Relaxed structures: Y2ScInN4

One point defect at a time was put into strained Y2ScInN4: Sc vacancy; Sc-on-In antisite. The perfect cell has 32 atoms. Its lattice was held, and the atoms relaxed.

Y2ScInN4 (R3m), under -3.6% of biaxial strain in the (0001) plane, relaxed in PBE (VASP):
{"group": "R3m", "cell": {"a": 3.265, "c": 33.219}, "sites": [["In", "3a", 0, 0, 0.252], ["N", "3a", 0, 0, 0.125], ["N", "3a", 0, 0, 0.3707], ["N", "3a", 0, 0, 0.6275], ["N", "3a", 0, 0, 0.8778], ["Sc", "3a", 0, 0, 0.9977], ["Y", "3a", 0, 0, 0.5019], ["Y", "3a", 0, 0, 0.7473]]}

A neutral Sc vacancy in Y2ScInN4 (R3m), under -3.6% of biaxial strain in the (0001) plane, 32-atom cell, spin-polarized, relaxed in PBE (VASP):
{"group": "R3m", "cell": {"a": 6.53, "c": 33.219}, "sites": [["In", "3a", 0, 0, 0.7505], ["In", "9b", 0.0057, 0.5029, 0.7458], ["N", "3a", 0, 0, 0.1222], ["N", "3a", 0, 0, 0.3721], ["N", "3a", 0, 0, 0.6294], ["N", "3a", 0, 0, 0.8755], ["N", "9b", 0.0022, 0.5011, 0.1227], ["N", "9b", 0.02, 0.51, 0.375], ["N", "9b", 0.1679, 0.3359, 0.2079], ["N", "9b", 0.1774, 0.3549, 0.9605], ["Sc", "9b", 0.0034, 0.5017, 0.0016], ["Y", "3a", 0, 0, 0.2506], ["Y", "3a", 0, 0, 0.4983], ["Y", "9b", 0.0004, 0.5002, 0.4981], ["Y", "9b", 0.1685, 0.337, 0.588]]}

A neutral Sc-on-In antisite in Y2ScInN4 (R3m), under -3.6% of biaxial strain in the (0001) plane, 32-atom cell, relaxed in PBE (VASP):
{"group": "R3m", "cell": {"a": 6.53, "c": 33.219}, "sites": [["In", "9b", 0.0001, 0.5, 0.748], ["N", "3a", 0, 0, 0.1219], ["N", "3a", 0, 0, 0.3729], ["N", "3a", 0, 0, 0.629], ["N", "3a", 0, 0, 0.8752], ["N", "9b", 0.0007, 0.5003, 0.6294], ["N", "9b", 0.008, 0.504, 0.3728], ["N", "9b", 0.1671, 0.3342, 0.2083], ["N", "9b", 0.1714, 0.3428, 0.4552], ["Sc", "3a", 0, 0, 0.0023], ["Sc", "3a", 0, 0, 0.7478], ["Sc", "9b", 0.1671, 0.3341, 0.3356], ["Y", "3a", 0, 0, 0.2528], ["Y", "3a", 0, 0, 0.4978], ["Y", "9b", 0.0001, 0.5, 0.2526], ["Y", "9b", 0.0004, 0.5002, 0.4982]]}
